Relaxed structures: Co3NiSi4

In Co3NiSi4, one Ni atom in 4 was replaced by Mn or Au. All runs used one cell of 32 atoms, in which the atoms and the lattice relaxed.

Mn substituting for Ni in Co3NiSi4 (R3), 1 in 4, relaxed in PBE (VASP):
{"group": "R3", "cell": {"a": 12.57, "c": 7.71}, "sites": [["Co", "9b", 0.045, 0.6999, 0.9529], ["Co", "9b", 0.0471, 0.2029, 0.9512], ["Co", "9b", 0.132, 0.0131, 0.6171], ["Co", "9b", 0.1498, 0.4498, 0.9509], ["Mn", "3a", 0, 0, 0.1419], ["Ni", "9b", 0.0009, 0.5018, 0.1463], ["Si", "3a", 0, 0, 0.8419], ["Si", "9b", 0.0196, 0.8869, 0.3806], ["Si", "9b", 0.0212, 0.3851, 0.3859], ["Si", "9b", 0.032, 0.814, 0.7215], ["Si", "9b", 0.1666, 0.8319, 0.1747], ["Si", "9b", 0.1876, 0.7172, 0.7243]]}

Au substituting for Ni in Co3NiSi4 (R3), 1 in 4, relaxed in PBE (VASP):
{"group": "R3", "cell": {"a": 12.66, "c": 7.81}, "sites": [["Au", "3a", 0, 0, 0.1466], ["Co", "9b", 0.0472, 0.6994, 0.9499], ["Co", "9b", 0.0479, 0.2013, 0.9464], ["Co", "9b", 0.136, 0.0148, 0.6156], ["Co", "9b", 0.1523, 0.4519, 0.9525], ["Ni", "9b", 0.1656, 0.3337, 0.4795], ["Si", "3a", 0, 0, 0.8257], ["Si", "9b", 0.0027, 0.5009, 0.8406], ["Si", "9b", 0.0186, 0.8774, 0.3989], ["Si", "9b", 0.0187, 0.383, 0.3862], ["Si", "9b", 0.03, 0.8145, 0.7219], ["Si", "9b", 0.1809, 0.7252, 0.7176]]}
